Relaxed structures: V5Ge

Hydrostatic pressure was applied to V5Ge. The atoms and the lattice relaxed at each pressure.

V5Ge (Cmmm), relaxed in AM05 (VASP):
{"group": "Cmmm", "cell": {"a": 4.116, "b": 12.247, "c": 3.1}, "sites": [["Ge", "2c", 0, 0.5, 0.5], ["V", "2a", 0, 0, 0], ["V", "4i", 0, 0.3265, 0], ["V", "4j", 0, 0.1614, 0.5]]}

V5Ge (Cmmm), relaxed in mBEEF (VASP):
{"group": "Cmmm", "cell": {"a": 4.108, "b": 12.312, "c": 3.135}, "sites": [["Ge", "2c", 0, 0.5, 0.5], ["V", "2a", 0, 0, 0], ["V", "4i", 0, 0.3289, 0], ["V", "4j", 0, 0.162, 0.5]]}

V5Ge (Cmmm), relaxed in r2SCAN+D3(BJ)-ATM (our DFT code):
{"group": "Cmmm", "cell": {"a": 4.121, "b": 12.266, "c": 3.129}, "sites": [["Ge", "2c", 0, 0.5, 0.5], ["V", "2a", 0, 0, 0], ["V", "4i", 0, 0.3272, 0], ["V", "4j", 0, 0.1608, 0.5]]}

V5Ge (Cmmm), relaxed in HSE06 (our DFT code):
{"group": "Cmmm", "cell": {"a": 4.108, "b": 12.263, "c": 3.128}, "sites": [["Ge", "2c", 0, 0.5, 0.5], ["V", "2a", 0, 0, 0], ["V", "4i", 0, 0.327, 0], ["V", "4j", 0, 0.1605, 0.5]]}

V5Ge (Cmmm), at 5 GPa, relaxed in r2SCAN (our DFT code):
{"group": "Cmmm", "cell": {"a": 4.103, "b": 12.213, "c": 3.113}, "sites": [["Ge", "2c", 0, 0.5, 0.5], ["V", "2a", 0, 0, 0], ["V", "4i", 0, 0.3271, 0], ["V", "4j", 0, 0.1608, 0.5]]}

V5Ge (Cmmm), at 5 GPa, relaxed in PBEsol (our DFT code):
{"group": "Cmmm", "cell": {"a": 4.084, "b": 12.156, "c": 3.077}, "sites": [["Ge", "2c", 0, 0.5, 0.5], ["V", "2a", 0, 0, 0], ["V", "4i", 0, 0.3265, 0], ["V", "4j", 0, 0.1613, 0.5]]}

V5Ge (Cmmm), at 5 GPa, relaxed in mBEEF (VASP):
{"group": "Cmmm", "cell": {"a": 4.061, "b": 12.241, "c": 3.117}, "sites": [["Ge", "2c", 0, 0.5, 0.5], ["V", "2a", 0, 0, 0], ["V", "4i", 0, 0.3289, 0], ["V", "4j", 0, 0.1617, 0.5]]}

V5Ge (Cmmm), at 5 GPa, relaxed in r2SCAN+D3(BJ)-ATM (our DFT code):
{"group": "Cmmm", "cell": {"a": 4.088, "b": 12.181, "c": 3.102}, "sites": [["Ge", "2c", 0, 0.5, 0.5], ["V", "2a", 0, 0, 0], ["V", "4i", 0, 0.3272, 0], ["V", "4j", 0, 0.1608, 0.5]]}

V5Ge (Cmmm), at 5 GPa, relaxed in HSE06 (our DFT code):
{"group": "Cmmm", "cell": {"a": 4.078, "b": 12.175, "c": 3.102}, "sites": [["Ge", "2c", 0, 0.5, 0.5], ["V", "2a", 0, 0, 0], ["V", "4i", 0, 0.327, 0], ["V", "4j", 0, 0.1605, 0.5]]}

V5Ge (Cmmm), at 5 GPa, relaxed in LDA (CP2K):
{"group": "Cmmm", "cell": {"a": 4.051, "b": 12.049, "c": 3.041}, "sites": [["Ge", "2c", 0, 0.5, 0.5], ["V", "2a", 0, 0, 0], ["V", "4i", 0, 0.3262, 0], ["V", "4j", 0, 0.1611, 0.5]]}

V5Ge (Cmmm), at 10 GPa, relaxed in r2SCAN (our DFT code):
{"group": "Cmmm", "cell": {"a": 4.073, "b": 12.132, "c": 3.087}, "sites": [["Ge", "2c", 0, 0.5, 0.5], ["V", "2a", 0, 0, 0], ["V", "4i", 0, 0.3271, 0], ["V", "4j", 0, 0.1608, 0.5]]}

V5Ge (Cmmm), at 10 GPa, relaxed in PBEsol (our DFT code):
{"group": "Cmmm", "cell": {"a": 4.053, "b": 12.074, "c": 3.053}, "sites": [["Ge", "2c", 0, 0.5, 0.5], ["V", "2a", 0, 0, 0], ["V", "4i", 0, 0.3265, 0], ["V", "4j", 0, 0.1612, 0.5]]}

V5Ge (Cmmm), at 10 GPa, relaxed in mBEEF (VASP):
{"group": "Cmmm", "cell": {"a": 4.021, "b": 12.162, "c": 3.101}, "sites": [["Ge", "2c", 0, 0.5, 0.5], ["V", "2a", 0, 0, 0], ["V", "4i", 0, 0.3289, 0], ["V", "4j", 0, 0.1613, 0.5]]}

V5Ge (Cmmm), at 10 GPa, relaxed in r2SCAN+D3(BJ)-ATM (our DFT code):
{"group": "Cmmm", "cell": {"a": 4.061, "b": 12.096, "c": 3.077}, "sites": [["Ge", "2c", 0, 0.5, 0.5], ["V", "2a", 0, 0, 0], ["V", "4i", 0, 0.3271, 0], ["V", "4j", 0, 0.1607, 0.5]]}

V5Ge (Cmmm), at 10 GPa, relaxed in HSE06 (our DFT code):
{"group": "Cmmm", "cell": {"a": 4.05, "b": 12.092, "c": 3.079}, "sites": [["Ge", "2c", 0, 0.5, 0.5], ["V", "2a", 0, 0, 0], ["V", "4i", 0, 0.327, 0], ["V", "4j", 0, 0.1605, 0.5]]}

V5Ge (Cmmm), at 10 GPa, relaxed in LDA (CP2K):
{"group": "Cmmm", "cell": {"a": 4.021, "b": 11.971, "c": 3.019}, "sites": [["Ge", "2c", 0, 0.5, 0.5], ["V", "2a", 0, 0, 0], ["V", "4i", 0, 0.3263, 0], ["V", "4j", 0, 0.1611, 0.5]]}

V5Ge (Cmmm), at 15 GPa, relaxed in r2SCAN (our DFT code):
{"group": "Cmmm", "cell": {"a": 4.045, "b": 12.056, "c": 3.064}, "sites": [["Ge", "2c", 0, 0.5, 0.5], ["V", "2a", 0, 0, 0], ["V", "4i", 0, 0.3271, 0], ["V", "4j", 0, 0.1607, 0.5]]}

V5Ge (Cmmm), at 15 GPa, relaxed in PBEsol (our DFT code):
{"group": "Cmmm", "cell": {"a": 4.025, "b": 11.998, "c": 3.032}, "sites": [["Ge", "2c", 0, 0.5, 0.5], ["V", "2a", 0, 0, 0], ["V", "4i", 0, 0.3266, 0], ["V", "4j", 0, 0.1611, 0.5]]}

V5Ge (Cmmm), at 15 GPa, relaxed in AM05 (VASP):
{"group": "Cmmm", "cell": {"a": 4.024, "b": 11.995, "c": 3.028}, "sites": [["Ge", "2c", 0, 0.5, 0.5], ["V", "2a", 0, 0, 0], ["V", "4i", 0, 0.3266, 0], ["V", "4j", 0, 0.1611, 0.5]]}

V5Ge (Cmmm), at 15 GPa, relaxed in mBEEF (VASP):
{"group": "Cmmm", "cell": {"a": 3.986, "b": 12.086, "c": 3.085}, "sites": [["Ge", "2c", 0, 0.5, 0.5], ["V", "2a", 0, 0, 0], ["V", "4i", 0, 0.3289, 0], ["V", "4j", 0, 0.1608, 0.5]]}

V5Ge (Cmmm), at 15 GPa, relaxed in r2SCAN+D3(BJ)-ATM (our DFT code):
{"group": "Cmmm", "cell": {"a": 4.033, "b": 12.023, "c": 3.054}, "sites": [["Ge", "2c", 0, 0.5, 0.5], ["V", "2a", 0, 0, 0], ["V", "4i", 0, 0.3271, 0], ["V", "4j", 0, 0.1607, 0.5]]}

V5Ge (Cmmm), at 15 GPa, relaxed in HSE06 (our DFT code):
{"group": "Cmmm", "cell": {"a": 4.025, "b": 12.017, "c": 3.057}, "sites": [["Ge", "2c", 0, 0.5, 0.5], ["V", "2a", 0, 0, 0], ["V", "4i", 0, 0.327, 0], ["V", "4j", 0, 0.1604, 0.5]]}

V5Ge (Cmmm), at 15 GPa, relaxed in LDA (CP2K):
{"group": "Cmmm", "cell": {"a": 3.994, "b": 11.898, "c": 2.999}, "sites": [["Ge", "2c", 0, 0.5, 0.5], ["V", "2a", 0, 0, 0], ["V", "4i", 0, 0.3263, 0], ["V", "4j", 0, 0.161, 0.5]]}
